Crystal record: CaMn3SiGe3O12 (R-3)

CaMn3SiGe3O12 was modelled from CaCu3Ge4O12 (Im-3) by replacing 25% of the Ge by Si in an ordered pattern, then replacing Cu by Mn.

Method
The geometry is from HSE06 (our DFT code, 420 eV cutoff) under symmetry constraints. Single-point runs followed with PBEsol+SOC (VASP). Values from r2SCAN (our DFT code) follow a separate relaxation.

Computing times, on virtual CPUs of a shared AMD EPYC server
Method | k-points | One run
HSE06 (our DFT code) | 4×4×4 | 49 s on 6 CPUs
r2SCAN (our DFT code) | 4×4×4 | 78 s on 1 CPU
PBEsol+SOC (VASP) | 4×4×4 | not given
MS1 (VASP) | 4×4×4 | not given
PBE0 (VASP) | 2×2×2 | not given
PBEsol+DMFT (w2dynamics) | 6×6×6 | not given
One run is the wall time to compute the 20-atom cell from scratch, at fixed geometry with those k-points, plus any analysis of its bands, orbitals and charges, which differs between methods. DMFT's k-points and times are for primitive cells, which can have fewer atoms, and one run covers its bands and all the iterations of its loop.

The formation energy's elemental references include antiferromagnetic fcc Mn. Bulk CaMn3SiGe3O12 was computed with parallel spins. At its relaxed geometry under PBEsol, one antiparallel start ends about 15 meV per magnetic atom lower, so the moment, gap and stability given are not the ground state's.

Structure
The crystal is trigonal, R-3 (No. 148, hexagonal axes), with a = 10.268 Å, c = 6.294 Å. Its sites are O 18f (0.1590, 0.1229, 0.333), 18f (0.0297, 0.2610, 0.059); Ca 3a (0, 0, 0); Mn 9e (0, 1/2, 0); Si 3b (0, 0, 1/2); Ge 9d (0, 1/2, 1/2).

Properties
Band gap (eV): HSE06 gives 2.75, r2SCAN gives 1.11, PBEsol+SOC gives 0.37
Formation energy (eV/atom): HSE06 gives −2.016, r2SCAN gives −2.113
Spin moment per atom (μB): HSE06 gives 0.75, r2SCAN gives 0.75, PBEsol+SOC gives 0.75
Volume per atom (Å³): HSE06 gives 9.58, r2SCAN gives 9.61
Harmonic-mean electron mass (m_e): r2SCAN gives 0.387, PBEsol+SOC gives 0.384

PBE0 typically makes a semiconductor's gap 0.5 eV too wide. The hybrid PBE0 in the program VASP disagrees on the band gap, giving 3.53 eV. Dynamical mean-field theory (PBEsol+DMFT in w2dynamics; U = 6.8 eV and J = 0.76 eV on Mn d; a static U of 8 eV on O p) describes the paramagnet at 600 K. Such results depend on U and J, and a gap is typically 0.6 eV off. The paramagnet is an insulator, whose gap is set by a wide band with few states. It has a gap of about 2.9 eV and unscreened d moments of up to 4.9 μB.

Stability
At 0 K, PBEsol in our DFT code finds it unstable in this magnetic order.